Relaxed structures: InBSb2

In InBSb2, every In atom was replaced by Al or Ga. Each began in the structure of InBSb2, and the atoms and the lattice relaxed within its symmetry.

InBSb2 (R3m), unstable to distortion according to a learned potential, relaxed in PBE (VASP):
{"group": "R3m", "cell": {"a": 4.154, "c": 21.51}, "sites": [["B", "3a", 0, 0, 0.9986], ["In", "3a", 0, 0, 0.4958], ["Sb", "3a", 0, 0, 0.3633], ["Sb", "3a", 0, 0, 0.8923]]}

InBSb2 (R3m), unstable to distortion according to a learned potential, relaxed in TPSS (VASP):
{"group": "R3m", "cell": {"a": 4.131, "c": 21.453}, "sites": [["B", "3a", 0, 0, 0.0012], ["In", "3a", 0, 0, 0.5045], ["Sb", "3a", 0, 0, 0.1078], ["Sb", "3a", 0, 0, 0.6365]]}

AlBSb2 (R3m), relaxed in PBE (VASP):
{"group": "R3m", "cell": {"a": 4.053, "c": 20.439}, "sites": [["Al", "3a", 0, 0, 0.4986], ["B", "3a", 0, 0, 0.9988], ["Sb", "3a", 0, 0, 0.3666], ["Sb", "3a", 0, 0, 0.8861]]}

GaBSb2 (R3m), relaxed in PBE (VASP):
{"group": "R3m", "cell": {"a": 4.051, "c": 20.219}, "sites": [["B", "3a", 0, 0, 0.0009], ["Ga", "3a", 0, 0, 0.5013], ["Sb", "3a", 0, 0, 0.1146], ["Sb", "3a", 0, 0, 0.6331]]}

GaBSb2 (R3m), relaxed in TPSS (VASP):
{"group": "R3m", "cell": {"a": 4.034, "c": 20.117}, "sites": [["B", "3a", 0, 0, 0.0008], ["Ga", "3a", 0, 0, 0.5013], ["Sb", "3a", 0, 0, 0.115], ["Sb", "3a", 0, 0, 0.6329]]}

GaBSb2 (R3m), held on the lattice of InBSb2, relaxed in PBE (VASP):
{"group": "R3m", "cell": {"a": 4.154, "c": 21.51}, "sites": [["B", "3a", 0, 0, 0.9974], ["Ga", "3a", 0, 0, 0.4994], ["Sb", "3a", 0, 0, 0.3666], ["Sb", "3a", 0, 0, 0.8866]]}
